Relaxed structures: Nb3Te

The amount of Se in Nb3Te was varied, by putting it in place of one Te atom in cells of 64, 32 and 16 atoms. In each cell the atoms and the lattice relaxed.

Nb3Te (Pm-3n), relaxed in LDA (Quantum ESPRESSO):
{"group": "Pm-3n", "cell": {"a": 5.198}, "sites": [["Nb", "6c", 0, 0.5, 0.25], ["Te", "2a", 0, 0, 0]]}

Nb3Te (Pm-3n), relaxed in LAK (VASP):
{"group": "Pm-3n", "cell": {"a": 5.331}, "sites": [["Nb", "6c", 0, 0.5, 0.25], ["Te", "2a", 0, 0, 0]]}

Se substituting for Te in Nb3Te (Pm-3n), 6.25% Se, relaxed in r2SCAN (our DFT code):
{"group": "Pm-3", "cell": {"a": 10.522}, "sites": [["Nb", "12j", 0, 0.2469, 0.1243], ["Nb", "12j", 0, 0.2497, 0.3745], ["Nb", "12k", 0.1247, 0.5, 0.2496], ["Nb", "12k", 0.2498, 0.3749, 0.5], ["Se", "1a", 0, 0, 0], ["Te", "1b", 0.5, 0.5, 0.5], ["Te", "3c", 0, 0.5, 0.5], ["Te", "3d", 0, 0, 0.5], ["Te", "8i", 0.25, 0.25, 0.25]]}

Se substituting for Te in Nb3Te (Pm-3n), 6.25% Se, relaxed in PBEsol (our DFT code):
{"group": "Pm-3", "cell": {"a": 10.433}, "sites": [["Nb", "12j", 0, 0.2467, 0.1242], ["Nb", "12j", 0, 0.2496, 0.3745], ["Nb", "12k", 0.1247, 0.5, 0.2496], ["Nb", "12k", 0.2499, 0.3749, 0.5], ["Se", "1a", 0, 0, 0], ["Te", "1b", 0.5, 0.5, 0.5], ["Te", "3c", 0, 0.5, 0.5], ["Te", "3d", 0, 0, 0.5], ["Te", "8i", 0.25, 0.25, 0.25]]}

Se substituting for Te in Nb3Te (Pm-3n), 6.25% Se, relaxed in HSE06 (our DFT code):
{"group": "Pm-3", "cell": {"a": 10.456}, "sites": [["Nb", "12j", 0, 0.2468, 0.1243], ["Nb", "12j", 0, 0.2497, 0.3745], ["Nb", "12k", 0.1247, 0.5, 0.2495], ["Nb", "12k", 0.2498, 0.375, 0.5], ["Se", "1a", 0, 0, 0], ["Te", "1b", 0.5, 0.5, 0.5], ["Te", "3c", 0, 0.5, 0.5], ["Te", "3d", 0, 0, 0.5], ["Te", "8i", 0.25, 0.25, 0.25]]}

Se substituting for Te in Nb3Te (Pm-3n), 12.5% Se, relaxed in r2SCAN (our DFT code):
{"group": "Im-3", "cell": {"a": 10.505}, "sites": [["Nb", "24g", 0, 0.1243, 0.247], ["Nb", "24g", 0, 0.3747, 0.2504], ["Se", "2a", 0, 0, 0], ["Te", "6b", 0, 0, 0.5], ["Te", "8c", 0.25, 0.25, 0.25]]}

Se substituting for Te in Nb3Te (Pm-3n), 12.5% Se, relaxed in PBEsol (our DFT code):
{"group": "Im-3", "cell": {"a": 10.417}, "sites": [["Nb", "24g", 0, 0.1242, 0.2468], ["Nb", "24g", 0, 0.3748, 0.2502], ["Se", "2a", 0, 0, 0], ["Te", "6b", 0, 0, 0.5], ["Te", "8c", 0.25, 0.25, 0.25]]}

Se substituting for Te in Nb3Te (Pm-3n), 12.5% Se, relaxed in HSE06 (our DFT code):
{"group": "Im-3", "cell": {"a": 10.443}, "sites": [["Nb", "24g", 0, 0.1243, 0.247], ["Nb", "24g", 0, 0.3748, 0.2504], ["Se", "2a", 0, 0, 0], ["Te", "6b", 0, 0, 0.5], ["Te", "8c", 0.25, 0.25, 0.25]]}

Se substituting for Te in Nb3Te (Pm-3n), 25% Se, relaxed in r2SCAN (our DFT code):
{"group": "Fm-3", "cell": {"a": 10.475}, "sites": [["Nb", "48h", 0, 0.1246, 0.2475], ["Se", "4a", 0, 0, 0], ["Te", "4b", 0, 0, 0.5], ["Te", "8c", 0.25, 0.25, 0.25]]}

Se substituting for Te in Nb3Te (Pm-3n), 25% Se, relaxed in PBEsol (our DFT code):
{"group": "Fm-3", "cell": {"a": 10.387}, "sites": [["Nb", "48h", 0, 0.1245, 0.2473], ["Se", "4a", 0, 0, 0], ["Te", "4b", 0, 0, 0.5], ["Te", "8c", 0.25, 0.25, 0.25]]}

Se substituting for Te in Nb3Te (Pm-3n), 25% Se, relaxed in LDA (Quantum ESPRESSO):
{"group": "Fm-3", "cell": {"a": 10.33}, "sites": [["Nb", "48h", 0, 0.1244, 0.2471], ["Se", "4a", 0, 0, 0], ["Te", "4b", 0, 0, 0.5], ["Te", "8c", 0.25, 0.25, 0.25]]}

Se substituting for Te in Nb3Te (Pm-3n), 25% Se, relaxed in LAK (VASP):
{"group": "Fm-3", "cell": {"a": 10.598}, "sites": [["Nb", "48h", 0, 0.1247, 0.2478], ["Se", "4a", 0, 0, 0], ["Te", "4b", 0, 0, 0.5], ["Te", "8c", 0.25, 0.25, 0.25]]}

Se substituting for Te in Nb3Te (Pm-3n), 25% Se, relaxed in HSE06 (our DFT code):
{"group": "Fm-3", "cell": {"a": 10.41}, "sites": [["Nb", "48h", 0, 0.1246, 0.2474], ["Se", "4a", 0, 0, 0], ["Te", "4b", 0, 0, 0.5], ["Te", "8c", 0.25, 0.25, 0.25]]}
